Relaxed structures: Cu2CdGeSe4

In Cu2CdGeSe4, one Cu atom in 8 was replaced by Hf, Ta or Re. All runs used one cell of 32 atoms, in which the atoms and the lattice relaxed.

Hf substituting for Cu in Cu2CdGeSe4 (I-42m), 1 in 8, relaxed in r2SCAN:
{"group": "I-4", "cell": {"a": 8.216, "c": 22.957}, "sites": [["Cd", "8g", 0.2349, 0.7512, 0.3808], ["Cu", "2a", 0, 0, 0], ["Cu", "2b", 0, 0, 0.5], ["Cu", "2c", 0, 0.5, 0.25], ["Cu", "4e", 0, 0, 0.2598], ["Cu", "4f", 0, 0.5, 0.5024], ["Ge", "8g", 0.2446, 0.7464, 0.1221], ["Hf", "2d", 0, 0.5, 0.75], ["Se", "8g", 0.0012, 0.2382, 0.8082], ["Se", "8g", 0.0125, 0.7478, 0.0541], ["Se", "8g", 0.0144, 0.2555, 0.3084], ["Se", "8g", 0.0178, 0.7521, 0.5559]]}

Hf substituting for Cu in Cu2CdGeSe4 (I-42m), 1 in 8, relaxed in PBEsol:
{"group": "I-4", "cell": {"a": 8.155, "c": 22.758}, "sites": [["Cd", "8g", 0.2358, 0.7522, 0.3802], ["Cu", "2a", 0, 0, 0], ["Cu", "2b", 0, 0, 0.5], ["Cu", "2c", 0, 0.5, 0.25], ["Cu", "4e", 0, 0, 0.2591], ["Cu", "4f", 0, 0.5, 0.5019], ["Ge", "8g", 0.2448, 0.7458, 0.1221], ["Hf", "2d", 0, 0.5, 0.75], ["Se", "8g", 0.002, 0.2363, 0.8081], ["Se", "8g", 0.01, 0.7482, 0.0535], ["Se", "8g", 0.0126, 0.2554, 0.3075], ["Se", "8g", 0.0159, 0.7515, 0.555]]}

Ta substituting for Cu in Cu2CdGeSe4 (I-42m), 1 in 8, relaxed in r2SCAN:
{"group": "I-4", "cell": {"a": 8.198, "c": 22.921}, "sites": [["Cd", "8g", 0.2314, 0.7532, 0.3801], ["Cu", "2a", 0, 0, 0], ["Cu", "2b", 0, 0, 0.5], ["Cu", "2c", 0, 0.5, 0.25], ["Cu", "4e", 0, 0, 0.2586], ["Cu", "4f", 0, 0.5, 0.5025], ["Ge", "8g", 0.2432, 0.7511, 0.1222], ["Se", "8g", 0.0024, 0.754, 0.8061], ["Se", "8g", 0.0101, 0.7476, 0.0544], ["Se", "8g", 0.0189, 0.2549, 0.3083], ["Se", "8g", 0.019, 0.7521, 0.5562], ["Ta", "2d", 0, 0.5, 0.75]]}

Ta substituting for Cu in Cu2CdGeSe4 (I-42m), 1 in 8, relaxed in PBEsol:
{"group": "I-4", "cell": {"a": 8.144, "c": 22.711}, "sites": [["Cd", "8g", 0.2315, 0.7544, 0.3797], ["Cu", "2a", 0, 0, 0], ["Cu", "2b", 0, 0, 0.5], ["Cu", "2c", 0, 0.5, 0.25], ["Cu", "4e", 0, 0, 0.2578], ["Cu", "4f", 0, 0.5, 0.5018], ["Ge", "8g", 0.2436, 0.7503, 0.1223], ["Se", "8g", 0.0021, 0.7553, 0.8061], ["Se", "8g", 0.0075, 0.7482, 0.0539], ["Se", "8g", 0.0172, 0.2547, 0.3071], ["Se", "8g", 0.0172, 0.7516, 0.5552], ["Ta", "2d", 0, 0.5, 0.75]]}

Re substituting for Cu in Cu2CdGeSe4 (I-42m), 1 in 8, relaxed in r2SCAN:
{"group": "I-4", "cell": {"a": 8.19, "c": 22.559}, "sites": [["Cd", "8g", 0.2348, 0.7541, 0.3783], ["Cu", "2a", 0, 0, 0], ["Cu", "2b", 0, 0, 0.5], ["Cu", "2c", 0, 0.5, 0.25], ["Cu", "4e", 0, 0, 0.2545], ["Cu", "4f", 0, 0.5, 0.5025], ["Ge", "8g", 0.2438, 0.7536, 0.124], ["Re", "2d", 0, 0.5, 0.75], ["Se", "8g", 0.0003, 0.2516, 0.8044], ["Se", "8g", 0.0116, 0.7486, 0.0555], ["Se", "8g", 0.0214, 0.7516, 0.5569], ["Se", "8g", 0.0215, 0.2527, 0.3074]]}

Re substituting for Cu in Cu2CdGeSe4 (I-42m), 1 in 8, relaxed in PBEsol:
{"group": "I-4", "cell": {"a": 8.13, "c": 22.403}, "sites": [["Cd", "8g", 0.2331, 0.7548, 0.3782], ["Cu", "2a", 0, 0, 0], ["Cu", "2b", 0, 0, 0.5], ["Cu", "2c", 0, 0.5, 0.25], ["Cu", "4e", 0, 0, 0.2538], ["Cu", "4f", 0, 0.5, 0.5024], ["Ge", "8g", 0.243, 0.7542, 0.124], ["Re", "2d", 0, 0.5, 0.75], ["Se", "8g", 0.0016, 0.7488, 0.8044], ["Se", "8g", 0.009, 0.7485, 0.0546], ["Se", "8g", 0.0201, 0.7515, 0.5561], ["Se", "8g", 0.0205, 0.2523, 0.3063]]}
